Relaxed structures: Sr3SSe2

One point defect at a time was put into Sr3SSe2: S vacancy; Se-on-S antisite; Se vacancy. The perfect cell has 30 atoms. Its lattice was held, and the atoms relaxed.

A neutral S vacancy in Sr3SSe2 (Immm), 30-atom cell, spin-polarized, relaxed in r2SCAN (VASP):
{"group": "C2/m", "cell": {"a": 14.535, "b": 13.158, "c": 10.738, "beta": 119.41}, "sites": [["S", "4i", 0.0993, 0.5, 0.3992], ["S", "4i", 0.2003, 0, 0.7996], ["Se", "4g", 0, 0.3322, 0], ["Se", "8j", 0.1003, 0.1676, 0.4005], ["Se", "8j", 0.1998, 0.3324, 0.8], ["Sr", "2c", 0, 0, 0.5], ["Sr", "4h", 0, 0.3385, 0.5], ["Sr", "4i", 0.1004, 0.5, 0.9007], ["Sr", "4i", 0.2033, 0, 0.3051], ["Sr", "8j", 0.1004, 0.1615, 0.8992], ["Sr", "8j", 0.1996, 0.3385, 0.2995]]}

A neutral S vacancy in Sr3SSe2 (Immm), 30-atom cell, spin-polarized, relaxed in PBEsol (VASP):
{"group": "C2/m", "cell": {"a": 14.364, "b": 13.005, "c": 10.612, "beta": 119.4}, "sites": [["S", "4i", 0.0989, 0.5, 0.3987], ["S", "4i", 0.2001, 0, 0.7998], ["Se", "4g", 0, 0.3313, 0], ["Se", "8j", 0.1002, 0.1676, 0.4001], ["Se", "8j", 0.2005, 0.3325, 0.8004], ["Sr", "2c", 0, 0, 0.5], ["Sr", "4h", 0, 0.3386, 0.5], ["Sr", "4i", 0.1006, 0.5, 0.9011], ["Sr", "4i", 0.2052, 0, 0.3082], ["Sr", "8j", 0.1009, 0.1624, 0.898], ["Sr", "8j", 0.1995, 0.3387, 0.2993]]}

A neutral Se-on-S antisite in Sr3SSe2 (Immm), 30-atom cell, relaxed in r2SCAN (VASP):
{"group": "C2/m", "cell": {"a": 14.535, "b": 13.158, "c": 10.738, "beta": 119.41}, "sites": [["S", "4i", 0.0989, 0.5, 0.3986], ["S", "4i", 0.2005, 0, 0.7994], ["Se", "2a", 0, 0, 0], ["Se", "4g", 0, 0.3327, 0], ["Se", "8j", 0.1002, 0.1679, 0.4011], ["Se", "8j", 0.2003, 0.3331, 0.7994], ["Sr", "2c", 0, 0, 0.5], ["Sr", "4h", 0, 0.3388, 0.5], ["Sr", "4i", 0.1005, 0.5, 0.9008], ["Sr", "4i", 0.2028, 0, 0.3053], ["Sr", "8j", 0.1014, 0.1636, 0.8978], ["Sr", "8j", 0.1995, 0.3386, 0.2996]]}

A neutral Se-on-S antisite in Sr3SSe2 (Immm), 30-atom cell, relaxed in PBEsol (VASP):
{"group": "C2/m", "cell": {"a": 14.364, "b": 13.005, "c": 10.612, "beta": 119.4}, "sites": [["S", "4i", 0.0988, 0.5, 0.3983], ["S", "4i", 0.2004, 0, 0.7993], ["Se", "2a", 0, 0, 0], ["Se", "4g", 0, 0.3323, 0], ["Se", "8j", 0.1002, 0.1682, 0.4011], ["Se", "8j", 0.2004, 0.333, 0.7994], ["Sr", "2c", 0, 0, 0.5], ["Sr", "4h", 0, 0.3391, 0.5], ["Sr", "4i", 0.1006, 0.5, 0.9009], ["Sr", "4i", 0.2028, 0, 0.3056], ["Sr", "8j", 0.1015, 0.1635, 0.8977], ["Sr", "8j", 0.1994, 0.3388, 0.2996]]}

A neutral Se vacancy in Sr3SSe2 (Immm), 30-atom cell, spin-polarized, relaxed in r2SCAN (VASP):
29
Lattice="-6.5714 -3.1035 -6.5789 -6.5714 -3.1035 6.5789 -8.7619 6.207 0" pbc="T T T"
Sr -13.139 -0.036 -4.461
Sr -8.763 0.007 -4.459
Se -8.769 -3.101 -4.374
Se -13.143 3.083 -4.375
Se -15.329 -0.008 -2.209
Se -10.945 -0.003 -2.199
Se -6.571 0 -2.208
Sr -10.962 -3.101 -2.127
Sr -15.333 3.101 -2.122
Sr -10.952 3.103 -2.122
S -13.143 -3.103 -0.004
S -8.768 -3.103 -0.005
Sr -17.524 0 0
Sr -13.141 0.003 0.001
Sr -8.741 -0.002 0.017
Sr -4.401 0.002 0.017
S -13.145 3.107 0.001
S -8.759 3.1 0.001
Sr -8.764 6.204 0.001
Sr -10.952 -3.111 2.12
Sr -6.575 -3.068 2.118
Sr -10.952 3.103 2.119
Se -15.333 0.021 2.204
Se -10.945 -0.002 2.205
Se -8.77 -3.1 4.38
Se -13.148 3.111 4.37
Sr -13.143 0.002 4.457
Sr -8.752 -0.003 4.452
S -10.946 0 6.574

A neutral Se vacancy in Sr3SSe2 (Immm), 30-atom cell, spin-polarized, relaxed in PBEsol (VASP):
29
Lattice="-6.4939 -3.0673 -6.5024 -6.4939 -3.0673 6.5024 -8.6585 6.1346 0" pbc="T T T"
Sr -12.984 -0.024 -4.413
Sr -8.659 0.006 -4.409
Se -8.669 -3.065 -4.319
Se -12.986 3.047 -4.321
Se -15.145 -0.01 -2.187
Se -10.818 -0.007 -2.177
Se -6.494 0 -2.181
Sr -10.824 -3.066 -2.089
Sr -15.152 3.065 -2.096
Sr -10.823 3.067 -2.094
S -12.988 -3.067 -0.007
S -8.663 -3.063 -0.005
Sr -17.317 0 -0.002
Sr -12.987 0.003 0.002
Sr -8.647 0.001 0.008
Sr -4.341 -0.001 0.008
S -12.992 3.075 0.002
S -8.654 3.06 0.002
Sr -8.66 6.132 0.002
Sr -10.823 -3.073 2.093
Sr -6.497 -3.044 2.089
Sr -10.823 3.067 2.092
Se -15.154 0.021 2.181
Se -10.812 -0.003 2.183
Se -8.664 -3.06 4.325
Se -12.995 3.077 4.315
Sr -12.988 0.002 4.407
Sr -8.658 -0.001 4.413
S -10.819 -0.005 6.497
